Relaxed structures: FePd

In FePd, the spins of the Fe atoms were started parallel, alternating in sign from one plane of Fe to the next, or absent. Indices refer to the conventional cell of the ordered crystal (R-3m). On the cubic axes of the simpler crystal in which Fe and Pd aren't told apart, (0001) is of the type {111}, (11-20) is of the type {110} and (10-11) is of the type {311}. The atoms, the lattice and the sizes of the moments relaxed in each state.

FePd (R-3m), spins ferromagnetic, relaxed in PBEsol (VASP):
{"group": "R-3m", "cell": {"a": 2.67, "c": 12.871}, "sites": [["Fe", "3a", 0, 0, 0], ["Pd", "3b", 0, 0, 0.5]]}

FePd (R-3m), spins alternating (0001) planes, relaxed in PBEsol (VASP):
{"group": "R-3m", "cell": {"a": 2.676, "c": 12.763}, "sites": [["Fe", "3a", 0, 0, 0], ["Pd", "3b", 0, 0, 0.5]]}

FePd (started in R-3m), spins alternating (11-20) planes, relaxed in PBEsol (VASP):
{"group": "C2/m", "cell": {"a": 4.723, "b": 2.657, "c": 4.541, "beta": 111.88}, "sites": [["Fe", "2a", 0, 0, 0], ["Pd", "2d", 0, 0.5, 0.5]]}

FePd (started in R-3m), spins alternating (10-11) planes, relaxed in PBEsol (VASP):
{"group": "C2/m", "cell": {"a": 4.698, "b": 2.641, "c": 4.536, "beta": 110.94}, "sites": [["Fe", "2a", 0, 0, 0], ["Pd", "2d", 0, 0.5, 0.5]]}

FePd (R-3m), no spin, relaxed in PBEsol (VASP):
{"group": "R-3m", "cell": {"a": 2.61, "c": 12.556}, "sites": [["Fe", "3a", 0, 0, 0], ["Pd", "3b", 0, 0, 0.5]]}
